Relaxed structures: InSbO2

In InSbO2, every In atom was replaced by Ag or Au. Each began in the structure of InSbO2, and the atoms and the lattice relaxed within its symmetry.

InSbO2 (R-3m), relaxed in PBEsol (our DFT code):
{"group": "R-3m", "cell": {"a": 3.304, "c": 20.214}, "sites": [["In", "3b", 0, 0, 0.5], ["O", "6c", 0, 0, 0.1121], ["Sb", "3a", 0, 0, 0]]}

InSbO2 (R-3m), relaxed in AM05 (VASP):
{"group": "R-3m", "cell": {"a": 3.307, "c": 20.218}, "sites": [["In", "3b", 0, 0, 0.5], ["O", "6c", 0, 0, 0.112], ["Sb", "3a", 0, 0, 0]]}

InSbO2 (R-3m), relaxed in r2SCAN+D3(BJ) (VASP):
{"group": "R-3m", "cell": {"a": 3.302, "c": 20.15}, "sites": [["In", "3b", 0, 0, 0.5], ["O", "6c", 0, 0, 0.1122], ["Sb", "3a", 0, 0, 0]]}

InSbO2 (R-3m), relaxed in MS0 (VASP):
{"group": "R-3m", "cell": {"a": 3.314, "c": 20.248}, "sites": [["In", "3b", 0, 0, 0.5], ["O", "6c", 0, 0, 0.1123], ["Sb", "3a", 0, 0, 0]]}

InSbO2 (R-3m), relaxed in HSE06 (our DFT code):
{"group": "R-3m", "cell": {"a": 3.3, "c": 20.16}, "sites": [["In", "3b", 0, 0, 0.5], ["O", "6c", 0, 0, 0.1127], ["Sb", "3a", 0, 0, 0]]}

AgSbO2 (R-3m), unstable to distortion according to a learned potential, relaxed in PBEsol (our DFT code):
{"group": "R-3m", "cell": {"a": 3.284, "c": 19.57}, "sites": [["Ag", "3b", 0, 0, 0.5], ["O", "6c", 0, 0, 0.1031], ["Sb", "3a", 0, 0, 0]]}

AgSbO2 (R-3m), unstable to distortion according to a learned potential, relaxed in AM05 (VASP):
{"group": "R-3m", "cell": {"a": 3.286, "c": 19.594}, "sites": [["Ag", "3b", 0, 0, 0.5], ["O", "6c", 0, 0, 0.1028], ["Sb", "3a", 0, 0, 0]]}

AgSbO2 (R-3m), unstable to distortion according to a learned potential, relaxed in r2SCAN+D3(BJ) (VASP):
{"group": "R-3m", "cell": {"a": 3.252, "c": 19.866}, "sites": [["Ag", "3b", 0, 0, 0.5], ["O", "6c", 0, 0, 0.0988], ["Sb", "3a", 0, 0, 0]]}

AgSbO2 (R-3m), unstable to distortion according to a learned potential, relaxed in MS0 (VASP):
{"group": "R-3m", "cell": {"a": 3.291, "c": 19.882}, "sites": [["Ag", "3b", 0, 0, 0.5], ["O", "6c", 0, 0, 0.0999], ["Sb", "3a", 0, 0, 0]]}

AgSbO2 (R-3m), unstable to distortion according to a learned potential, relaxed in HSE06 (our DFT code):
{"group": "R-3m", "cell": {"a": 3.304, "c": 20.115}, "sites": [["Ag", "3b", 0, 0, 0.5], ["O", "6c", 0, 0, 0.0946], ["Sb", "3a", 0, 0, 0]]}

AuSbO2 (R-3m), unstable to distortion according to a learned potential, relaxed in r2SCAN (our DFT code):
{"group": "R-3m", "cell": {"a": 3.426, "c": 19.192}, "sites": [["Au", "3b", 0, 0, 0.5], ["O", "6c", 0, 0, 0.1151], ["Sb", "3a", 0, 0, 0]]}

AuSbO2 (R-3m), unstable to distortion according to a learned potential, relaxed in PBEsol (our DFT code):
{"group": "R-3m", "cell": {"a": 3.41, "c": 19.152}, "sites": [["Au", "3b", 0, 0, 0.5], ["O", "6c", 0, 0, 0.1166], ["Sb", "3a", 0, 0, 0]]}

AuSbO2 (R-3m), unstable to distortion according to a learned potential, relaxed in AM05 (VASP):
{"group": "R-3m", "cell": {"a": 3.41, "c": 19.141}, "sites": [["Au", "3b", 0, 0, 0.5], ["O", "6c", 0, 0, 0.1163], ["Sb", "3a", 0, 0, 0]]}

AuSbO2 (R-3m), unstable to distortion according to a learned potential, relaxed in r2SCAN+D3(BJ) (VASP):
{"group": "R-3m", "cell": {"a": 3.406, "c": 19.16}, "sites": [["Au", "3b", 0, 0, 0.5], ["O", "6c", 0, 0, 0.1144], ["Sb", "3a", 0, 0, 0]]}

AuSbO2 (R-3m), unstable to distortion according to a learned potential, relaxed in MS0 (VASP):
{"group": "R-3m", "cell": {"a": 3.41, "c": 19.279}, "sites": [["Au", "3b", 0, 0, 0.5], ["O", "6c", 0, 0, 0.1165], ["Sb", "3a", 0, 0, 0]]}

AuSbO2 (R-3m), unstable to distortion according to a learned potential, relaxed in HSE06 (our DFT code):
{"group": "R-3m", "cell": {"a": 3.426, "c": 19.043}, "sites": [["Au", "3b", 0, 0, 0.5], ["O", "6c", 0, 0, 0.1164], ["Sb", "3a", 0, 0, 0]]}

AuSbO2 (R-3m), held on the lattice of InSbO2, relaxed in r2SCAN (our DFT code):
{"group": "R-3m", "cell": {"a": 3.313, "c": 20.21}, "sites": [["Au", "3b", 0, 0, 0.5], ["O", "6c", 0, 0, 0.1057], ["Sb", "3a", 0, 0, 0]]}

AuSbO2 (R-3m), held on the lattice of InSbO2, relaxed in PBEsol (our DFT code):
{"group": "R-3m", "cell": {"a": 3.304, "c": 20.203}, "sites": [["Au", "3b", 0, 0, 0.5], ["O", "6c", 0, 0, 0.1122], ["Sb", "3a", 0, 0, 0]]}

AuSbO2 (R-3m), held on the lattice of InSbO2, relaxed in AM05 (VASP):
{"group": "R-3m", "cell": {"a": 3.308, "c": 20.229}, "sites": [["Au", "3b", 0, 0, 0.5], ["O", "6c", 0, 0, 0.1115], ["Sb", "3a", 0, 0, 0]]}

AuSbO2 (R-3m), held on the lattice of InSbO2, relaxed in r2SCAN+D3(BJ) (VASP):
{"group": "R-3m", "cell": {"a": 3.302, "c": 20.155}, "sites": [["Au", "3b", 0, 0, 0.5], ["O", "6c", 0, 0, 0.1051], ["Sb", "3a", 0, 0, 0]]}

AuSbO2 (R-3m), held on the lattice of InSbO2, relaxed in MS0 (VASP):
{"group": "R-3m", "cell": {"a": 3.315, "c": 20.248}, "sites": [["Au", "3b", 0, 0, 0.5], ["O", "6c", 0, 0, 0.113], ["Sb", "3a", 0, 0, 0]]}

AuSbO2 (R-3m), held on the lattice of InSbO2, relaxed in HSE06 (our DFT code):
{"group": "R-3m", "cell": {"a": 3.3, "c": 20.164}, "sites": [["Au", "3b", 0, 0, 0.5], ["O", "6c", 0, 0, 0.098], ["Sb", "3a", 0, 0, 0]]}
